Relaxed structures: Ge2Si

A uniaxial stress strained Ge2Si along [11-20]. Positive strain is tensile. Indices refer to the conventional cell of the ordered crystal (P3m1). On the cubic axes of the simpler crystal in which Si and Ge aren't told apart, [11-20] is of the type <110>. The atoms and the rest of the lattice relaxed, so that the only stress is the imposed one.

Ge2Si (P3m1), -1.5% uniaxial strain along [11-20], relaxed in PBEsol (GPAW):
{"group": "Cm", "cell": {"a": 6.888, "b": 3.902, "c": 19.41, "beta": 90.26}, "sites": [["Ge", "2a", 0.0007, 0, 0.6239], ["Ge", "2a", 0.0008, 0, 0.1243], ["Ge", "2a", 0.166, 0.5, 0.8379], ["Ge", "2a", 0.166, 0.5, 0.3328], ["Ge", "2a", 0.3325, 0, 0.6677], ["Ge", "2a", 0.3341, 0, 0.7939], ["Ge", "2a", 0.3341, 0, 0.2887], ["Ge", "2a", 0.4992, 0.5, 0.4972], ["Si", "2a", 0.1672, 0.5, 0.4564], ["Si", "2a", 0.1673, 0.5, 0.9619], ["Si", "2a", 0.3328, 0, 0.1652], ["Si", "2a", 0.4994, 0.5, 0.9999]]}

Ge2Si (P3m1), -0.75% uniaxial strain along [11-20], relaxed in PBEsol (GPAW):
{"group": "Cm", "cell": {"a": 6.875, "b": 3.931, "c": 19.389, "beta": 90.13}, "sites": [["Ge", "2a", 0.0003, 0, 0.624], ["Ge", "2a", 0.0004, 0, 0.1243], ["Ge", "2a", 0.1663, 0.5, 0.3327], ["Ge", "2a", 0.1663, 0.5, 0.8378], ["Ge", "2a", 0.3329, 0, 0.6676], ["Ge", "2a", 0.3337, 0, 0.2888], ["Ge", "2a", 0.3337, 0, 0.794], ["Ge", "2a", 0.4996, 0.5, 0.4971], ["Si", "2a", 0.1669, 0.5, 0.4565], ["Si", "2a", 0.167, 0.5, 0.962], ["Si", "2a", 0.3331, 0, 0.1652], ["Si", "2a", 0.4997, 0.5, 0.9999]]}

Ge2Si (P3m1), +0.75% uniaxial strain along [11-20], relaxed in PBEsol (GPAW):
{"group": "Cm", "cell": {"a": 6.847, "b": 3.991, "c": 19.347, "beta": 90.14}, "sites": [["Ge", "2a", 0.0003, 0, 0.6242], ["Ge", "2a", 0.0004, 0, 0.1245], ["Ge", "2a", 0.1663, 0.5, 0.6674], ["Ge", "2a", 0.167, 0.5, 0.289], ["Ge", "2a", 0.1671, 0.5, 0.7942], ["Ge", "2a", 0.333, 0, 0.3326], ["Ge", "2a", 0.333, 0, 0.8377], ["Ge", "2a", 0.4996, 0.5, 0.4969], ["Si", "2a", 0.1664, 0.5, 0.165], ["Si", "2a", 0.3336, 0, 0.4567], ["Si", "2a", 0.3336, 0, 0.9622], ["Si", "2a", 0.4997, 0.5, 0.9997]]}

Ge2Si (P3m1), +1.5% uniaxial strain along [11-20], relaxed in PBEsol (GPAW):
{"group": "Cm", "cell": {"a": 6.833, "b": 4.021, "c": 19.326, "beta": 90.28}, "sites": [["Ge", "2a", 0.0007, 0, 0.6243], ["Ge", "2a", 0.0008, 0, 0.1246], ["Ge", "2a", 0.1659, 0.5, 0.6673], ["Ge", "2a", 0.1674, 0.5, 0.2891], ["Ge", "2a", 0.1674, 0.5, 0.7943], ["Ge", "2a", 0.3326, 0, 0.3325], ["Ge", "2a", 0.3327, 0, 0.8376], ["Ge", "2a", 0.4992, 0.5, 0.4968], ["Si", "2a", 0.1661, 0.5, 0.1649], ["Si", "2a", 0.3338, 0, 0.4567], ["Si", "2a", 0.3339, 0, 0.9622], ["Si", "2a", 0.4995, 0.5, 0.9996]]}

Ge2Si (P3m1), +1.5% uniaxial strain along [11-20], other dimensions held, relaxed in PBEsol (GPAW):
{"group": "Cm", "cell": {"a": 6.861, "b": 4.021, "c": 19.368, "beta": 90.0}, "sites": [["Ge", "2a", 0.0007, 0, 0.6243], ["Ge", "2a", 0.0007, 0, 0.1246], ["Ge", "2a", 0.166, 0.5, 0.6673], ["Ge", "2a", 0.1673, 0.5, 0.2891], ["Ge", "2a", 0.1674, 0.5, 0.7943], ["Ge", "2a", 0.3326, 0, 0.3325], ["Ge", "2a", 0.3328, 0, 0.8376], ["Ge", "2a", 0.4992, 0.5, 0.4968], ["Si", "2a", 0.1662, 0.5, 0.165], ["Si", "2a", 0.3337, 0, 0.4567], ["Si", "2a", 0.3339, 0, 0.9622], ["Si", "2a", 0.4996, 0.5, 0.9997]]}
